Relaxed structures: Au2Al

In Au2Al, every Al atom was replaced by Zn, In or Sn. Each began in the structure of Au2Al, and the atoms and the lattice relaxed within its symmetry.

Au2Al (Cmc21), relaxed in r2SCAN (our DFT code):
{"group": "Cmc2_1", "cell": {"a": 3.242, "b": 8.977, "c": 7.04}, "sites": [["Al", "4a", 0, 0.3624, 0.1941], ["Au", "4a", 0, 0.0672, 0.0003], ["Au", "4a", 0, 0.3459, 0.8186]]}

Au2Al (Cmc21), relaxed in PBEsol (our DFT code):
{"group": "Cmc2_1", "cell": {"a": 3.203, "b": 8.936, "c": 7.027}, "sites": [["Al", "4a", 0, 0.3614, 0.1931], ["Au", "4a", 0, 0.0694, 0.0008], ["Au", "4a", 0, 0.3484, 0.8191]]}

Au2Al (Cmc21), relaxed in rVV10 (VASP):
{"group": "Cmc2_1", "cell": {"a": 3.338, "b": 9.232, "c": 7.068}, "sites": [["Al", "4a", 0, 0.3652, 0.1964], ["Au", "4a", 0, 0.0608, 0.9996], ["Au", "4a", 0, 0.339, 0.817]]}

Au2Al (Cmc21), relaxed in r2SCAN+SOC (our DFT code):
{"group": "Cmc2_1", "cell": {"a": 3.282, "b": 8.903, "c": 6.972}, "sites": [["Al", "4a", 0, 0.3586, 0.195], ["Au", "4a", 0, 0.0703, 0.9994], ["Au", "4a", 0, 0.3509, 0.8186]]}

Au2Al (Cmc21), relaxed in HISS (our DFT code):
{"group": "Cmc2_1", "cell": {"a": 3.193, "b": 9.118, "c": 6.999}, "sites": [["Al", "4a", 0, 0.363, 0.1954], ["Au", "4a", 0, 0.0675, 0.9979], ["Au", "4a", 0, 0.3453, 0.8197]]}

Au2Al (Cmc21), relaxed in HSE06 (our DFT code):
{"group": "Cmc2_1", "cell": {"a": 3.313, "b": 9.003, "c": 6.917}, "sites": [["Al", "4a", 0, 0.3574, 0.1972], ["Au", "4a", 0, 0.0707, 0.9969], ["Au", "4a", 0, 0.3517, 0.8188]]}

Au2Al (Cmc21), relaxed in WC (SIESTA):
{"group": "Cmc2_1", "cell": {"a": 3.15, "b": 9.024, "c": 7.117}, "sites": [["Al", "4a", 0, 0.3639, 0.1922], ["Au", "4a", 0, 0.069, 0.0012], ["Au", "4a", 0, 0.3465, 0.8196]]}

Au2Zn (Cmc21), relaxed in PBEsol (our DFT code):
{"group": "Cmc2_1", "cell": {"a": 2.795, "b": 9.378, "c": 7.49}, "sites": [["Au", "4a", 0, 0.0713, 0.0012], ["Au", "4a", 0, 0.3372, 0.8256], ["Zn", "4a", 0, 0.3757, 0.1862]]}

Au2Zn (Cmc21), relaxed in rVV10 (VASP):
{"group": "Cmc2_1", "cell": {"a": 2.883, "b": 9.726, "c": 7.708}, "sites": [["Au", "4a", 0, 0.0654, 0.0009], ["Au", "4a", 0, 0.3307, 0.8245], ["Zn", "4a", 0, 0.3781, 0.1876]]}

Au2Zn (Cmc21), relaxed in r2SCAN+SOC (our DFT code):
{"group": "Cmc2_1", "cell": {"a": 2.807, "b": 9.454, "c": 7.545}, "sites": [["Au", "4a", 0, 0.0667, 0.0008], ["Au", "4a", 0, 0.3325, 0.8247], ["Zn", "4a", 0, 0.3777, 0.1876]]}

Au2Zn (Cmc21), relaxed in HISS (our DFT code):
{"group": "Cmc2_1", "cell": {"a": 2.815, "b": 9.372, "c": 7.662}, "sites": [["Au", "4a", 0, 0.0731, 0.002], ["Au", "4a", 0, 0.3395, 0.8257], ["Zn", "4a", 0, 0.3749, 0.1853]]}

Au2Zn (Cmc21), relaxed in HSE06 (our DFT code):
{"group": "Cmc2_1", "cell": {"a": 2.822, "b": 9.398, "c": 7.675}, "sites": [["Au", "4a", 0, 0.0731, 0.0021], ["Au", "4a", 0, 0.3393, 0.8258], ["Zn", "4a", 0, 0.3746, 0.1851]]}

Au2Zn (Cmc21), relaxed in WC (SIESTA):
{"group": "Cmc2_1", "cell": {"a": 2.808, "b": 9.268, "c": 7.506}, "sites": [["Au", "4a", 0, 0.0759, 0.0019], ["Au", "4a", 0, 0.3428, 0.826], ["Zn", "4a", 0, 0.3737, 0.1851]]}

Au2In (Cmc21), relaxed in PBEsol (our DFT code):
{"group": "Cmc2_1", "cell": {"a": 3.634, "b": 9.384, "c": 6.854}, "sites": [["Au", "4a", 0, 0.068, 0.998], ["Au", "4a", 0, 0.3796, 0.8094], ["In", "4a", 0, 0.3332, 0.2056]]}

Au2In (Cmc21), relaxed in r2SCAN+SOC (our DFT code):
{"group": "Cmc2_1", "cell": {"a": 3.717, "b": 9.42, "c": 6.818}, "sites": [["Au", "4a", 0, 0.0705, 0.9947], ["Au", "4a", 0, 0.3834, 0.8096], ["In", "4a", 0, 0.329, 0.2088]]}

Au2In (Cmc21), relaxed in HISS (our DFT code) (doubtful: it relaxed to a cell whose proportions differ from the given one's by over 8%):
{"group": "Cmc2_1", "cell": {"a": 3.472, "b": 9.334, "c": 7.26}, "sites": [["Au", "4a", 0, 0.0762, 0.0004], ["Au", "4a", 0, 0.3691, 0.8168], ["In", "4a", 0, 0.3475, 0.1958]]}

Au2Sn (Cmc21), relaxed in r2SCAN (our DFT code):
{"group": "Cmc2_1", "cell": {"a": 3.794, "b": 10.392, "c": 6.361}, "sites": [["Au", "4a", 0, 0.0572, 0.982], ["Au", "4a", 0, 0.386, 0.8066], ["Sn", "4a", 0, 0.3113, 0.2244]]}

Au2Sn (Cmc21), relaxed in PBEsol (our DFT code):
{"group": "Cmc2_1", "cell": {"a": 3.806, "b": 10.172, "c": 6.275}, "sites": [["Au", "4a", 0, 0.0507, 0.9867], ["Au", "4a", 0, 0.3848, 0.8005], ["Sn", "4a", 0, 0.314, 0.2258]]}

Au2Sn (Cmc21), relaxed in r2SCAN+SOC (our DFT code):
{"group": "Cmc2_1", "cell": {"a": 3.782, "b": 10.295, "c": 6.372}, "sites": [["Au", "4a", 0, 0.0592, 0.983], ["Au", "4a", 0, 0.3883, 0.8074], ["Sn", "4a", 0, 0.3106, 0.2226]]}

Au2Zn (Cmc21), held on the lattice of Au2Al, relaxed in r2SCAN (our DFT code):
{"group": "Cmc2_1", "cell": {"a": 3.24, "b": 8.979, "c": 7.041}, "sites": [["Au", "4a", 0, 0.0683, 0.0006], ["Au", "4a", 0, 0.3477, 0.8179], ["Zn", "4a", 0, 0.3638, 0.1945]]}

Au2Zn (Cmc21), held on the lattice of Au2Al, relaxed in PBEsol (our DFT code):
{"group": "Cmc2_1", "cell": {"a": 3.204, "b": 8.935, "c": 7.027}, "sites": [["Au", "4a", 0, 0.0704, 0.0011], ["Au", "4a", 0, 0.3504, 0.8184], ["Zn", "4a", 0, 0.3627, 0.1935]]}

Au2Zn (Cmc21), held on the lattice of Au2Al, relaxed in r2SCAN+SOC (our DFT code):
{"group": "Cmc2_1", "cell": {"a": 3.283, "b": 8.903, "c": 6.97}, "sites": [["Au", "4a", 0, 0.0715, 0.0002], ["Au", "4a", 0, 0.3535, 0.8176], ["Zn", "4a", 0, 0.3592, 0.1952]]}

Au2Zn (Cmc21), held on the lattice of Au2Al, relaxed in HISS (our DFT code):
{"group": "Cmc2_1", "cell": {"a": 3.192, "b": 9.118, "c": 7.0}, "sites": [["Au", "4a", 0, 0.0707, 0.9993], ["Au", "4a", 0, 0.3497, 0.8191], ["Zn", "4a", 0, 0.3634, 0.1946]]}

Au2Zn (Cmc21), held on the lattice of Au2Al, relaxed in HSE06 (our DFT code):
{"group": "Cmc2_1", "cell": {"a": 3.319, "b": 8.986, "c": 6.922}, "sites": [["Au", "4a", 0, 0.0714, 0.9993], ["Au", "4a", 0, 0.3542, 0.8169], ["Zn", "4a", 0, 0.3584, 0.1967]]}

Au2Zn (Cmc21), held on the lattice of Au2Al, relaxed in WC (SIESTA):
{"group": "Cmc2_1", "cell": {"a": 3.15, "b": 9.023, "c": 7.117}, "sites": [["Au", "4a", 0, 0.0713, 0.0015], ["Au", "4a", 0, 0.3489, 0.8201], ["Zn", "4a", 0, 0.365, 0.1914]]}
